Relaxed structures: SnCu

In SnCu, every Sn atom was replaced by Nb or Pt. Each began in the structure of SnCu, and the atoms and the lattice relaxed within its symmetry.

SnCu (P63/mmc), relaxed in vdW-DF2 (SIESTA):
{"group": "P6_3/mmc", "cell": {"a": 4.398, "c": 5.267}, "sites": [["Cu", "2a", 0, 0, 0], ["Sn", "2c", "1/3", "2/3", 0.25]]}

NbCu (P63/mmc), relaxed in SCAN (VASP):
{"group": "P6_3/mmc", "cell": {"a": 3.985, "c": 4.656}, "sites": [["Cu", "2a", 0, 0, 0], ["Nb", "2c", "1/3", "2/3", 0.25]]}

NbCu (P63/mmc), relaxed in vdW-DF2 (SIESTA):
{"group": "P6_3/mmc", "cell": {"a": 4.089, "c": 4.883}, "sites": [["Cu", "2a", 0, 0, 0], ["Nb", "2c", "1/3", "2/3", 0.25]]}

PtCu (P63/mmc), unstable to distortion according to a learned potential, relaxed in r2SCAN (our DFT code):
{"group": "P6_3/mmc", "cell": {"a": 3.836, "c": 4.733}, "sites": [["Cu", "2a", 0, 0, 0], ["Pt", "2c", "1/3", "2/3", 0.25]]}

PtCu (P63/mmc), unstable to distortion according to a learned potential, relaxed in PBEsol (our DFT code):
{"group": "P6_3/mmc", "cell": {"a": 3.824, "c": 4.681}, "sites": [["Cu", "2a", 0, 0, 0], ["Pt", "2c", "1/3", "2/3", 0.25]]}

PtCu (P63/mmc), unstable to distortion according to a learned potential, relaxed in SCAN (VASP):
{"group": "P6_3/mmc", "cell": {"a": 3.8, "c": 4.697}, "sites": [["Cu", "2a", 0, 0, 0], ["Pt", "2c", "1/3", "2/3", 0.25]]}

PtCu (P63/mmc), unstable to distortion according to a learned potential, relaxed in vdW-DF2 (SIESTA):
{"group": "P6_3/mmc", "cell": {"a": 3.975, "c": 5.01}, "sites": [["Cu", "2a", 0, 0, 0], ["Pt", "2c", "1/3", "2/3", 0.25]]}
